Crystal record: K2NaTlI4 (P2/m)

The starting structure is a calculated one from the Alexandria database (agm004782070).

Structure relaxed by r2SCAN in our DFT code. Also run on that structure: the hybrid HSE06 (our DFT code). Relaxed separately: PBEsol (our DFT code).

Computing times, on virtual CPUs of a shared AMD EPYC server
Method | k-points | One run
r2SCAN (our DFT code) | 4×6×4 | 88 s on 1 CPU
PBEsol (our DFT code) | 4×6×4 | 53 s on 1 CPU
rSCAN (VASP) | 4×6×4 | not given
TASK (VASP) | 4×6×4 | not given
sX-LDA (VASP) | 2×3×2 | not given
HSE06 (our DFT code) | 2×3×2 | 71 s on 1 CPU
One run is the wall time to compute the 8-atom cell from scratch, at fixed geometry with those k-points, plus any analysis of its bands, orbitals and charges, which differs between methods.

Spin-orbit coupling is left out of the properties listed below, though the crystal holds I and Tl. The formation energy's elemental references include the I2 molecule.

data_K2NaTlI4
_symmetry_space_group_name_H-M 'P2/m'
_symmetry_Int_Tables_number 10
_cell_length_a 8.486
_cell_length_b 4.898
_cell_length_c 8.554
_cell_angle_alpha 90
_cell_angle_beta 109.28
_cell_angle_gamma 90
loop_
_atom_site_label
_atom_site_fract_x
_atom_site_fract_y
_atom_site_fract_z
Na1 0.5 0.5 0
K1 0 0 0
K2 0 0.5 0.5
I1 0.7343 0 0.2334
I2 0.2581 0.5 0.2395
Tl1 0.5 0 0.5

K has 6 I at 3.47 to 3.60 Å; Na has 6 I at 3.35 to 3.36 Å; Tl has 6 I at 3.49 Å.

Property | r2SCAN | HSE06 | PBEsol
Band gap (eV) | 3.80 | 4.13 | 3.20
Formation energy (eV/atom) | −1.518 | n/a | −1.344
Volume per atom (Å³) | 41.95 | n/a | 40.14
Mean static permittivity | 7.8 | n/a | 8.1
Bulk modulus (GPa) | n/a | n/a | 15
Harmonic-mean electron mass (m_e) | 0.528 | n/a | 0.478

In r2SCAN the gap is indirect; the valence edge is mainly I p and Tl s. TASK in the program VASP disagrees on the band gap, giving 5.31 eV.

At 0 K, r2SCAN finds no imaginary vibration at the zone centre, though PBEsol in the program VASP finds a vibration that is very soft or unstable.